Relaxed structures from a DFT study of F on N's site in InN (P63mc)

They can include metastable forms, forms that only their symmetry keeps from distorting, and reference structures, such as a clean host or a free molecule. Many lattices were held, and may come from another functional.

A supercell with the defect (1 F, 36 In and 35 N atoms, charge +2), relaxed in r2SCAN:
72
Lattice="10.6553 0 0 5.3277 9.2278 0 0 0 11.4581" pbc="T T T"
N 3.545 2.065 2.144
N 7.104 2.065 2.144
N 8.863 5.112 2.144
N 12.441 5.111 2.144
N 7.083 8.194 2.144
N 14.22 8.194 2.144
F 10.652 2.047 2.175
N 5.324 5.123 2.155
N 10.652 8.199 2.16
In 5.324 1.023 2.848
In 8.874 7.173 2.848
In 12.428 7.173 2.848
In 1.962 0.913 2.931
In 8.686 0.912 2.931
In 3.562 4.106 2.869
In 7.085 4.106 2.869
In 10.651 4.317 2.931
In 5.324 7.158 2.869
N 1.774 1.031 5.038
N 5.331 1.029 5.013
N 8.888 1.031 5.038
N 3.555 4.104 5.029
N 7.107 4.104 5.029
N 10.659 4.098 5.038
N 5.331 7.18 5.029
N 8.882 7.179 5.013
N 12.436 7.179 5.013
In 3.573 2.067 5.736
In 7.09 2.067 5.736
In 10.659 2.054 5.743
In 5.331 5.13 5.726
In 8.863 5.139 5.736
In 12.454 5.139 5.736
In 7.105 8.185 5.736
In 10.659 8.206 5.715
In 14.213 8.185 5.736
N 3.554 2.05 7.896
N 7.094 2.05 7.896
N 10.652 2.047 7.921
N 5.324 5.123 7.891
N 8.871 5.127 7.896
N 12.432 5.128 7.896
N 7.101 8.193 7.896
N 10.652 8.199 7.883
N 14.203 8.193 7.896
In 1.794 1.01 8.556
In 5.324 1.014 8.583
In 8.854 1.01 8.556
In 3.554 4.102 8.582
In 7.094 4.101 8.582
In 10.651 4.123 8.556
In 5.324 7.167 8.582
In 8.882 7.178 8.583
In 12.42 7.178 8.583
N 1.792 1.02 10.762
N 5.331 1.025 10.757
N 8.87 1.021 10.762
N 3.557 4.105 10.753
N 7.105 4.105 10.753
N 10.659 4.119 10.762
N 5.331 7.178 10.753
N 8.886 7.181 10.757
N 12.432 7.181 10.757
In 10.659 2.054 11.171
In 3.567 2.064 11.425
In 7.095 2.064 11.425
In 5.331 5.13 11.439
In 8.868 5.135 11.425
In 12.45 5.135 11.425
In 7.104 8.191 11.425
In 10.659 8.206 11.441
In 14.214 8.191 11.425

A supercell with the defect (1 F, 96 In and 95 N atoms, charge +2), relaxed in r2SCAN:
192
Lattice="14.2071 0 0 7.1036 12.3037 0 0 0 17.1871" pbc="T T T"
N 3.555 2.065 2.146
N 7.103 2.063 2.146
N 10.65 2.067 2.146
N 12.413 5.123 2.146
N 15.998 5.122 2.146
N 10.644 8.195 2.146
N 17.769 8.195 2.146
N 8.867 11.264 2.146
N 19.547 11.265 2.146
F 14.208 2.051 2.168
N 5.325 5.125 2.154
N 8.879 5.125 2.154
N 7.103 8.202 2.154
N 14.207 8.196 2.157
N 12.426 11.281 2.157
N 15.988 11.281 2.157
In 14.207 10.253 2.849
In 1.977 0.907 2.925
In 12.227 0.907 2.926
In 5.357 1.024 2.851
In 8.849 1.025 2.851
In 3.567 4.11 2.87
In 7.102 4.109 2.854
In 10.637 4.111 2.871
In 14.205 4.334 2.925
In 5.334 7.172 2.853
In 8.872 7.172 2.854
In 12.416 7.203 2.851
In 15.996 7.202 2.851
In 7.103 10.231 2.87
In 10.671 10.227 2.851
In 17.743 10.227 2.851
N 1.772 1.028 5.029
N 5.324 1.028 5.018
N 8.885 1.028 5.018
N 12.436 1.028 5.029
N 3.551 4.101 5.032
N 7.104 4.101 5.023
N 10.657 4.102 5.032
N 14.207 4.098 5.029
N 5.327 7.178 5.022
N 8.881 7.179 5.023
N 12.433 7.173 5.019
N 15.983 7.173 5.019
N 7.104 10.255 5.032
N 10.652 10.257 5.019
N 14.208 10.254 5.018
N 17.764 10.258 5.018
In 3.568 2.062 5.746
In 7.104 2.053 5.722
In 10.64 2.063 5.746
In 14.208 2.052 5.734
In 5.334 5.131 5.725
In 8.873 5.131 5.725
In 12.415 5.136 5.746
In 16.001 5.136 5.746
In 7.104 8.196 5.725
In 10.655 8.203 5.723
In 14.208 8.206 5.719
In 17.761 8.203 5.722
In 8.879 11.26 5.746
In 12.434 11.279 5.719
In 15.983 11.279 5.719
In 19.537 11.26 5.746
N 3.547 2.048 7.904
N 7.102 2.049 7.889
N 10.658 2.049 7.904
N 14.206 2.05 7.891
N 5.326 5.125 7.892
N 8.879 5.126 7.892
N 12.433 5.124 7.904
N 15.979 5.124 7.904
N 7.103 8.202 7.892
N 10.655 8.202 7.889
N 14.206 8.201 7.886
N 17.757 8.202 7.889
N 8.878 11.281 7.904
N 12.43 11.278 7.886
N 15.983 11.278 7.886
N 19.534 11.281 7.904
In 1.773 1.026 8.603
In 5.33 1.021 8.588
In 8.874 1.021 8.588
In 12.432 1.026 8.603
In 3.555 4.103 8.593
In 7.102 4.1 8.585
In 10.65 4.103 8.593
In 14.206 4.099 8.603
In 5.326 7.177 8.585
In 8.879 7.177 8.585
In 12.432 7.182 8.588
In 15.981 7.182 8.588
In 7.103 10.248 8.593
In 10.66 10.251 8.588
In 14.206 10.253 8.581
In 17.753 10.251 8.588
N 1.773 1.028 10.775
N 5.33 1.025 10.757
N 8.879 1.025 10.757
N 12.436 1.028 10.775
N 3.553 4.102 10.761
N 7.104 4.101 10.755
N 10.655 4.103 10.761
N 14.208 4.098 10.775
N 5.328 7.178 10.755
N 8.881 7.178 10.755
N 12.433 7.18 10.757
N 15.983 7.18 10.757
N 7.104 10.252 10.761
N 10.658 10.253 10.757
N 14.208 10.254 10.752
N 17.758 10.254 10.757
In 3.559 2.053 11.443
In 7.104 2.053 11.445
In 10.649 2.053 11.443
In 5.331 5.129 11.444
In 8.876 5.129 11.444
In 12.427 5.133 11.443
In 15.988 5.132 11.443
In 7.104 8.199 11.444
In 10.655 8.203 11.444
In 14.208 8.206 11.445
In 17.761 8.203 11.444
In 8.882 11.272 11.443
In 12.435 11.278 11.445
In 15.981 11.278 11.445
In 19.534 11.272 11.443
In 14.208 2.051 11.471
N 3.56 2.052 13.621
N 7.103 2.052 13.618
N 10.645 2.053 13.621
N 5.328 5.126 13.617
N 8.876 5.127 13.617
N 12.423 5.132 13.621
N 15.989 5.132 13.621
N 7.103 8.199 13.616
N 10.653 8.2 13.618
N 14.206 8.203 13.619
N 17.76 8.2 13.618
N 8.881 11.267 13.621
N 12.432 11.277 13.619
N 15.981 11.277 13.619
N 19.532 11.268 13.621
N 14.206 2.049 13.672
In 1.803 1.008 14.275
In 5.335 1.021 14.302
In 8.87 1.021 14.302
In 12.403 1.008 14.276
In 3.558 4.104 14.299
In 7.102 4.102 14.302
In 10.647 4.105 14.3
In 14.206 4.132 14.276
In 5.328 7.175 14.302
In 8.877 7.175 14.302
In 12.429 7.185 14.302
In 15.983 7.185 14.302
In 7.103 10.243 14.299
In 10.662 10.246 14.302
In 17.751 10.247 14.302
In 14.207 10.252 14.306
N 1.793 1.015 16.492
N 5.33 1.023 16.48
N 8.88 1.024 16.48
N 12.416 1.016 16.492
N 3.555 4.103 16.478
N 7.104 4.103 16.477
N 10.654 4.104 16.478
N 14.208 4.121 16.493
N 5.33 7.177 16.477
N 8.88 7.177 16.478
N 12.434 7.181 16.48
N 15.983 7.18 16.48
N 7.105 10.25 16.478
N 10.66 10.254 16.48
N 14.209 10.254 16.483
N 17.758 10.254 16.48
In 14.208 2.051 16.883
In 3.571 2.061 17.154
In 7.105 2.056 17.157
In 10.638 2.062 17.154
In 5.334 5.13 17.166
In 8.874 5.131 17.166
In 12.414 5.139 17.155
In 16.002 5.139 17.155
In 7.104 8.196 17.165
In 10.653 8.201 17.157
In 14.208 8.207 17.167
In 17.764 8.201 17.157
In 8.881 11.257 17.154
In 12.435 11.278 17.167
In 15.982 11.278 17.167
In 19.536 11.257 17.154

A supercell with the defect (1 F, 36 In and 35 N atoms, charge +2), relaxed in HSE06 with r2SCAN's correction to the forces for the k-mesh:
72
Lattice="10.6243 0 0 5.3121 9.2009 0 0 0 11.4247" pbc="T T T"
N 3.534 2.057 2.14
N 7.084 2.057 2.139
N 8.839 5.097 2.14
N 12.403 5.097 2.139
N 7.064 8.171 2.14
N 14.178 8.171 2.14
F 10.62 2.041 2.185
N 5.309 5.109 2.15
N 10.621 8.175 2.154
In 5.309 1.021 2.839
In 8.849 7.153 2.839
In 12.392 7.152 2.839
In 1.965 0.905 2.928
In 8.652 0.905 2.928
In 3.551 4.094 2.86
In 7.065 4.094 2.86
In 10.62 4.315 2.928
In 5.309 7.137 2.86
N 1.77 1.027 5.024
N 5.315 1.026 4.998
N 8.861 1.027 5.024
N 3.545 4.092 5.013
N 7.086 4.092 5.013
N 10.628 4.087 5.024
N 5.316 7.159 5.014
N 8.856 7.158 4.998
N 12.399 7.158 4.998
In 10.628 2.048 5.725
In 3.563 2.061 5.72
In 7.068 2.061 5.72
In 5.316 5.115 5.71
In 8.836 5.124 5.719
In 12.419 5.124 5.719
In 7.084 8.159 5.72
In 10.628 8.182 5.698
In 14.171 8.159 5.72
N 3.545 2.044 7.873
N 7.072 2.044 7.873
N 10.621 2.041 7.898
N 5.309 5.108 7.868
N 8.844 5.113 7.872
N 12.397 5.113 7.873
N 7.08 8.168 7.873
N 10.621 8.175 7.861
N 14.161 8.168 7.873
In 1.791 1.005 8.526
In 8.825 1.005 8.526
In 10.62 4.114 8.526
In 5.308 1.011 8.558
In 3.544 4.09 8.557
In 7.073 4.09 8.557
In 5.308 7.146 8.557
In 8.856 7.157 8.558
In 12.384 7.157 8.558
N 1.787 1.018 10.728
N 5.316 1.022 10.726
N 8.844 1.018 10.728
N 3.546 4.093 10.723
N 7.085 4.093 10.723
N 10.628 4.108 10.727
N 5.315 7.157 10.723
N 8.859 7.161 10.726
N 12.396 7.161 10.726
In 10.628 2.049 11.113
In 3.557 2.058 11.391
In 7.075 2.058 11.391
In 5.316 5.115 11.407
In 8.843 5.12 11.391
In 12.413 5.12 11.391
In 7.083 8.167 11.391
In 10.628 8.182 11.408
In 14.172 8.168 11.391

A supercell with the defect (1 F, 36 In and 35 N atoms, charge +2), relaxed in PBEsol with r2SCAN's correction to the forces for the k-mesh:
72
Lattice="10.6145 0 0 5.3072 9.1924 0 0 0 11.4318" pbc="T T T"
N 3.533 2.058 2.137
N 7.075 2.058 2.137
N 5.303 5.103 2.149
N 8.826 5.093 2.137
N 12.395 5.092 2.137
N 7.055 8.16 2.136
N 14.167 8.16 2.137
F 10.612 2.04 2.165
N 10.611 8.168 2.154
In 5.304 1.02 2.844
In 8.84 7.146 2.843
In 12.381 7.146 2.843
In 1.956 0.907 2.926
In 8.651 0.907 2.926
In 3.548 4.09 2.865
In 7.058 4.091 2.865
In 10.609 4.303 2.926
In 5.304 7.129 2.865
N 1.768 1.027 5.026
N 5.311 1.025 5.001
N 8.853 1.027 5.027
N 3.542 4.089 5.017
N 7.08 4.089 5.017
N 10.618 4.084 5.027
N 5.311 7.152 5.017
N 8.848 7.152 5.001
N 12.388 7.152 5.001
In 10.618 2.047 5.73
In 3.558 2.059 5.724
In 7.063 2.059 5.724
In 5.311 5.111 5.715
In 8.83 5.12 5.725
In 12.406 5.12 5.724
In 7.078 8.154 5.724
In 10.618 8.175 5.703
In 14.158 8.154 5.724
N 3.54 2.041 7.877
N 7.066 2.041 7.877
N 10.611 2.039 7.9
N 5.303 5.103 7.872
N 8.836 5.108 7.877
N 12.385 5.108 7.877
N 7.074 8.161 7.877
N 10.611 8.168 7.863
N 14.148 8.161 7.877
In 1.786 1.006 8.538
In 8.82 1.006 8.538
In 10.61 4.107 8.538
In 5.303 1.01 8.564
In 3.539 4.086 8.563
In 7.066 4.085 8.563
In 5.303 7.139 8.563
In 8.848 7.15 8.564
In 12.373 7.151 8.564
N 1.788 1.015 10.735
N 5.312 1.021 10.73
N 8.835 1.016 10.736
N 3.544 4.089 10.726
N 7.078 4.09 10.727
N 10.618 4.106 10.736
N 5.311 7.149 10.726
N 8.853 7.155 10.73
N 12.385 7.155 10.73
In 10.619 2.047 11.145
In 3.554 2.056 11.399
In 7.068 2.057 11.399
In 5.311 5.11 11.415
In 8.834 5.117 11.399
In 12.402 5.117 11.399
In 7.078 8.158 11.399
In 10.618 8.175 11.417
In 14.159 8.159 11.399
